Relaxed structures: MgHg3S3Se

Films of MgHg3S3Se with (11-20) faces were cut to different thicknesses. Each has the bulk's composition, and bare surfaces. Indices refer to the conventional cell of the ordered crystal (R3m). The in-plane lattice was held at the bulk's, and all atoms relaxed.

The (11-20) surface of MgHg3S3Se (R3m), 4.2 Å film, relaxed in r2SCAN:
16
Lattice="13.885 0.0111 0 -1.2712 7.1483 0 0 0 15.0845" pbc="T T F"
Se 7.04 5.063 6.129
S 3.213 6.946 6.305
S 10.911 3.415 6.36
S 0.666 1.444 6.505
Mg 13.153 3.252 7.212
Hg 9.39 5.31 7.183
Hg 5.566 6.965 7.166
Hg 3.034 1.607 7.262
Hg 2.398 5.181 7.822
Hg 10.025 1.736 7.902
Hg 6.202 3.39 7.918
Mg 12.517 6.826 7.873
S 0.031 5.018 8.58
S 10.275 6.989 8.725
S 3.848 3.372 8.78
Se 7.676 1.489 8.956

The (11-20) surface of MgHg3S3Se (R3m), 4.2 Å film, relaxed in PBEsol:
16
Lattice="13.747 0 0 -1.2643 7.1092 0 0 0 15.0845" pbc="T T F"
Se 6.972 5.061 6.145
S 10.791 3.397 6.345
S 3.168 6.899 6.326
S 0.657 1.408 6.458
Mg 13.023 3.198 7.229
Hg 9.319 5.27 7.187
Hg 5.503 6.941 7.177
Hg 2.988 1.595 7.255
Hg 2.356 5.15 7.829
Hg 9.951 1.716 7.897
Hg 6.135 3.386 7.907
Mg 12.391 6.752 7.855
S 0.025 4.963 8.627
S 10.158 6.952 8.739
S 3.8 3.344 8.758
Se 7.604 1.506 8.94

The (11-20) surface of MgHg3S3Se (R3m), 6.3 Å film, relaxed in r2SCAN:
24
Lattice="13.885 0.0111 0 -1.2712 7.1483 0 0 0 17.1689" pbc="T T F"
Se 6.912 4.903 6.178
S 10.925 3.209 6.349
S 3.108 6.708 6.353
S 0.497 1.429 6.548
Hg 9.385 5.095 6.847
Hg 2.924 1.463 6.913
Mg 13.233 3.5 6.896
Hg 5.527 6.995 6.876
Mg 0.006 0.123 8.584
Se 7.773 1.559 8.584
Hg 10.507 2.052 8.584
S 3.817 3.229 8.584
Hg 6.351 3.877 8.584
S -0.016 5.101 8.584
Hg 2.636 5.506 8.584
S 10.209 6.795 8.584
Hg 2.924 1.463 10.256
Mg 13.233 3.5 10.273
Hg 9.385 5.095 10.322
Hg 5.527 6.995 10.293
S 0.497 1.429 10.621
S 10.925 3.209 10.82
S 3.108 6.708 10.816
Se 6.912 4.903 10.99

The (11-20) surface of MgHg3S3Se (R3m), 6.3 Å film, relaxed in PBEsol:
24
Lattice="13.747 0 0 -1.2643 7.1092 0 0 0 17.1689" pbc="T T F"
Se 6.848 4.859 6.194
S 10.783 3.159 6.353
S 3.058 6.685 6.368
S 0.506 1.402 6.526
Mg 13.09 3.448 6.909
Hg 9.307 5.066 6.878
Hg 5.462 6.921 6.891
Hg 2.913 1.495 6.95
Mg 0.028 0.14 8.584
Se 7.687 1.531 8.584
Hg 10.385 2.036 8.584
S 3.779 3.251 8.584
Hg 6.306 3.833 8.584
S -0.016 5.069 8.584
Hg 2.576 5.507 8.584
S 10.099 6.761 8.584
Hg 2.913 1.495 10.219
Mg 13.09 3.448 10.26
Hg 9.307 5.066 10.291
Hg 5.462 6.921 10.278
S 0.506 1.402 10.643
S 10.783 3.159 10.816
S 3.058 6.685 10.801
Se 6.848 4.859 10.974

The (11-20) surface of MgHg3S3Se (R3m), 8.3 Å film, relaxed in r2SCAN:
32
Lattice="13.885 0.0111 0 -1.2712 7.1483 0 0 0 19.2534" pbc="T T F"
Se 7.057 5.046 6.045
S 10.875 3.307 6.271
S 3.093 6.806 6.315
S 0.539 1.403 6.569
Hg 5.497 6.907 7.01
Mg 13.131 3.362 7.072
Hg 9.454 5.216 7.094
Hg 2.937 1.532 7.152
Hg 6.295 3.551 8.01
Hg 10.203 1.798 8.118
Hg 2.505 5.311 8.22
Mg 0.046 0.066 8.521
S 3.846 3.241 8.737
S -0.046 5.01 8.677
Se 7.66 1.437 8.773
S 10.241 6.853 8.773
S 10.877 3.279 10.48
Se 7.025 5.011 10.481
S 3.211 6.815 10.516
S 0.589 1.436 10.577
Mg -0.59 3.64 10.732
Hg 3.14 1.736 11.034
Hg 9.567 5.372 11.135
Hg 5.659 7.125 11.243
Hg 2.302 5.106 12.101
Hg 10.09 1.642 12.159
Hg 6.132 3.333 12.243
Mg 12.495 6.936 12.182
S -0.097 4.977 12.685
S 3.729 3.232 12.939
S 10.239 6.881 12.982
Se 7.692 1.472 13.209

The (11-20) surface of MgHg3S3Se (R3m), 8.3 Å film, relaxed in PBEsol:
32
Lattice="13.747 0 0 -1.2643 7.1092 0 0 0 19.2534" pbc="T T F"
Se 6.971 4.989 6.075
S 10.752 3.252 6.3
S 3.045 6.752 6.349
S 0.534 1.383 6.53
Hg 5.433 6.85 7.009
Hg 2.906 1.524 7.147
Mg 13.005 3.319 7.118
Hg 9.356 5.156 7.092
Hg 6.246 3.571 8.107
Hg 10.127 1.803 8.2
Hg 2.48 5.343 8.321
Mg 0.054 0.068 8.499
S 3.79 3.227 8.721
S -0.044 4.989 8.713
Se 7.578 1.414 8.766
S 10.124 6.788 8.769
S 0.589 1.434 10.541
S 10.756 3.234 10.484
Se 6.946 4.969 10.487
S 3.158 6.782 10.532
Mg -0.578 3.623 10.754
Hg 3.112 1.789 10.933
Hg 6.878 0.016 11.146
Hg 9.495 5.357 11.053
Hg 2.274 5.078 12.106
Mg 12.373 6.874 12.136
Hg 9.988 1.601 12.161
Hg 6.065 3.296 12.244
S -0.098 4.937 12.723
S 3.677 3.197 12.904
S 10.12 6.807 12.953
Se 7.603 1.435 13.178

The (11-20) surface of MgHg3S3Se (R3m), 10.4 Å film, relaxed in r2SCAN:
40
Lattice="13.885 0.0111 0 -1.2712 7.1483 0 0 0 21.3378" pbc="T T F"
Se 6.984 4.897 6.038
S 10.897 3.221 6.327
S 3.04 6.688 6.322
S 0.485 1.375 6.623
Hg 5.465 6.845 6.831
Hg 9.397 5.129 6.932
Hg 2.911 1.45 7.018
Mg 13.166 3.399 7.045
Hg 6.318 3.701 8.292
Hg 10.365 1.926 8.417
Se 7.702 1.434 8.513
Hg 2.515 5.474 8.497
Mg 0.038 0.07 8.628
S 3.788 3.239 8.582
S 10.234 6.778 8.626
S -0.058 5.027 8.676
Hg 6.925 0.08 10.669
S 0.549 1.42 10.669
Hg 3.115 1.879 10.669
S 10.917 3.17 10.669
Mg -0.55 3.662 10.669
Se 6.932 4.892 10.669
Hg 9.533 5.338 10.669
S 3.109 6.78 10.669
Mg 0.038 0.07 12.709
S -0.058 5.027 12.662
S 10.234 6.778 12.712
Se 7.702 1.434 12.825
S 3.788 3.239 12.756
Hg 2.515 5.474 12.841
Hg 10.365 1.926 12.921
Hg 6.318 3.701 13.046
Hg 2.911 1.45 14.319
Mg 13.166 3.399 14.293
Hg 9.397 5.129 14.406
Hg 5.465 6.845 14.507
S 0.485 1.375 14.714
S 10.897 3.221 15.011
S 3.04 6.688 15.016
Se 6.984 4.897 15.3

The (11-20) surface of MgHg3S3Se (R3m), 10.4 Å film, relaxed in PBEsol:
40
Lattice="13.747 0 0 -1.2643 7.1092 0 0 0 21.3378" pbc="T T F"
Se 6.911 4.863 6.074
S 10.758 3.169 6.344
S 2.999 6.664 6.361
S 0.488 1.347 6.603
Hg 5.407 6.794 6.863
Hg 9.315 5.083 6.966
Hg 2.886 1.464 7.069
Mg 13.025 3.346 7.076
Hg 6.258 3.679 8.318
Hg 10.249 1.909 8.444
Se 7.615 1.422 8.535
Hg 2.483 5.448 8.512
Mg 0.048 0.079 8.628
S 3.749 3.234 8.61
S 10.114 6.74 8.636
S -0.055 5.001 8.684
Hg 6.859 0.062 10.669
S 0.555 1.415 10.669
Hg 3.098 1.856 10.669
S 10.786 3.143 10.669
Mg -0.545 3.644 10.669
Se 6.868 4.86 10.669
Hg 9.456 5.319 10.669
S 3.073 6.736 10.669
Mg 0.048 0.079 12.709
S 3.749 3.234 12.727
S -0.055 5.001 12.654
S 10.114 6.74 12.702
Se 7.615 1.422 12.803
Hg 2.483 5.448 12.826
Hg 10.249 1.909 12.894
Hg 6.258 3.679 13.02
Hg 2.886 1.464 14.269
Mg 13.025 3.346 14.262
Hg 9.315 5.083 14.372
Hg 5.407 6.794 14.475
S 0.488 1.347 14.735
S 10.758 3.169 14.994
S 2.999 6.664 14.977
Se 6.911 4.863 15.264
